Relaxed structures: TaMo

One point defect at a time was put into TaMo: Mo vacancy (next to 9 Mo and 5 Ta); Ta vacancy (next to 8 Mo); N interstitial. The perfect cell has 24 atoms. Its lattice was held, and the atoms relaxed.

A neutral Mo vacancy (next to 9 Mo and 5 Ta) in TaMo (P4mm), 24-atom cell, relaxed in r2SCAN:
{"group": "I4mm", "cell": {"a": 6.405, "c": 19.518}, "sites": [["Mo", "2a", 0, 0, 0.1654], ["Mo", "2a", 0, 0, 0.3329], ["Mo", "2a", 0, 0, 0.8313], ["Mo", "4b", 0, 0.5, 0.1632], ["Mo", "4b", 0, 0.5, 0.3305], ["Mo", "8c", 0.25, 0.25, 0.0878], ["Ta", "2a", 0, 0, 0.0038], ["Ta", "2a", 0, 0, 0.5048], ["Ta", "4b", 0, 0.5, 0.0039], ["Ta", "8c", 0.2479, 0.2479, 0.7491], ["Ta", "8c", 0.2495, 0.2495, 0.4131]]}

A neutral Mo vacancy (next to 9 Mo and 5 Ta) in TaMo (P4mm), 24-atom cell, relaxed in PBEsol:
{"group": "I4mm", "cell": {"a": 6.369, "c": 19.34}, "sites": [["Mo", "2a", 0, 0, 0.1656], ["Mo", "2a", 0, 0, 0.3327], ["Mo", "2a", 0, 0, 0.8315], ["Mo", "4b", 0, 0.5, 0.1635], ["Mo", "4b", 0, 0.5, 0.3307], ["Mo", "8c", 0.2499, 0.2499, 0.0874], ["Ta", "2a", 0, 0, 0.004], ["Ta", "2a", 0, 0, 0.5049], ["Ta", "4b", 0, 0.5, 0.0037], ["Ta", "8c", 0.2478, 0.2478, 0.7488], ["Ta", "8c", 0.2495, 0.2495, 0.4135]]}

A neutral Ta vacancy (next to 8 Mo) in TaMo (P4mm), 24-atom cell, relaxed in r2SCAN:
{"group": "I4mm", "cell": {"a": 6.405, "c": 19.518}, "sites": [["Mo", "2a", 0, 0, 0.3373], ["Mo", "2a", 0, 0, 0.8387], ["Mo", "4b", 0, 0.5, 0.3376], ["Mo", "8c", 0.2483, 0.2483, 0.9151], ["Mo", "8c", 0.2484, 0.2484, 0.0809], ["Ta", "2a", 0, 0, 0.1627], ["Ta", "2a", 0, 0, 0.4997], ["Ta", "2a", 0, 0, 0.6637], ["Ta", "4b", 0, 0.5, 0.1621], ["Ta", "4b", 0, 0.5, 0.4996], ["Ta", "8c", 0.25, 0.25, 0.7534]]}

A neutral Ta vacancy (next to 8 Mo) in TaMo (P4mm), 24-atom cell, relaxed in PBEsol:
{"group": "I4mm", "cell": {"a": 6.369, "c": 19.34}, "sites": [["Mo", "2a", 0, 0, 0.3372], ["Mo", "2a", 0, 0, 0.8385], ["Mo", "4b", 0, 0.5, 0.3372], ["Mo", "8c", 0.2482, 0.2482, 0.9153], ["Mo", "8c", 0.2489, 0.2489, 0.0811], ["Ta", "2a", 0, 0, 0.1626], ["Ta", "2a", 0, 0, 0.4994], ["Ta", "2a", 0, 0, 0.6636], ["Ta", "4b", 0, 0.5, 0.1626], ["Ta", "4b", 0, 0.5, 0.4995], ["Ta", "8c", 0.25, 0.25, 0.7531]]}

A neutral N interstitial in TaMo (P4mm), 24-atom cell, relaxed in r2SCAN:
{"group": "I4mm", "cell": {"a": 6.405, "c": 19.518}, "sites": [["Mo", "2a", 0, 0, 0.3505], ["Mo", "2a", 0, 0, 0.8363], ["Mo", "4b", 0, 0.5, 0.3376], ["Mo", "8c", 0.2472, 0.2472, 0.9155], ["Mo", "8c", 0.2474, 0.2474, 0.5809], ["N", "2a", 0, 0, 0.2513], ["Ta", "2a", 0, 0, 0.1498], ["Ta", "2a", 0, 0, 0.5019], ["Ta", "2a", 0, 0, 0.6637], ["Ta", "2a", 0, 0, 0.998], ["Ta", "4b", 0, 0.5, 0.1621], ["Ta", "4b", 0, 0.5, 0.4999], ["Ta", "8c", 0.2465, 0.2465, 0.2529]]}

A neutral N interstitial in TaMo (P4mm), 24-atom cell, relaxed in PBEsol:
{"group": "I4mm", "cell": {"a": 6.369, "c": 19.34}, "sites": [["Mo", "2a", 0, 0, 0.3506], ["Mo", "2a", 0, 0, 0.8362], ["Mo", "4b", 0, 0.5, 0.3376], ["Mo", "8c", 0.247, 0.247, 0.9158], ["Mo", "8c", 0.2472, 0.2472, 0.5809], ["N", "2a", 0, 0, 0.2513], ["Ta", "2a", 0, 0, 0.1495], ["Ta", "2a", 0, 0, 0.5018], ["Ta", "2a", 0, 0, 0.664], ["Ta", "2a", 0, 0, 0.9977], ["Ta", "4b", 0, 0.5, 0.1624], ["Ta", "4b", 0, 0.5, 0.4997], ["Ta", "8c", 0.2465, 0.2465, 0.2528]]}
